Relaxed structures: NaK2I3

In NaK2I3, a fraction x of the Na atoms was replaced by Cs. Every composition used one cell of 12 atoms with 2 of these sites, and the atoms and the lattice relaxed.

NaK2I3 (C2/m), relaxed in PBEsol:
{"group": "C2/m", "cell": {"a": 8.3, "b": 4.793, "c": 11.878, "beta": 90.0}, "sites": [["I", "2c", 0, 0, 0.5], ["I", "4i", 0.1667, 0.5, 0.146], ["K", "4i", 0.1667, 0.5, 0.6766], ["Na", "2a", 0, 0, 0]]}

NaK2I3 (started in C2/m), relaxed in r2SCAN:
{"group": "P-3m1", "cell": {"a": 4.846, "c": 12.026}, "sites": [["I", "1b", 0, 0, 0.5], ["I", "2d", "1/3", "2/3", 0.1463], ["K", "2d", "1/3", "2/3", 0.6764], ["Na", "1a", 0, 0, 0]]}

CsNaK4I6 (C2/m), relaxed in r2SCAN:
{"group": "C2/m", "cell": {"a": 26.04, "b": 5.015, "c": 8.79, "beta": 109.51}, "sites": [["Cs", "2a", 0, 0, 0], ["I", "4i", 0.0792, 0, 0.7182], ["I", "4i", 0.0891, 0.5, 0.2839], ["I", "4i", 0.2458, 0, 0.2349], ["K", "4i", 0.1621, 0.5, 0.9886], ["K", "4i", 0.1728, 0, 0.5117], ["Na", "2d", 0, 0.5, 0.5]]}

CsK2I3 (P-3m1), relaxed in PBEsol:
{"group": "P-3m1", "cell": {"a": 5.088, "c": 12.557}, "sites": [["Cs", "1a", 0, 0, 0], ["I", "1b", 0, 0, 0.5], ["I", "2d", "1/3", "2/3", 0.1885], ["K", "2d", "1/3", "2/3", 0.656]]}
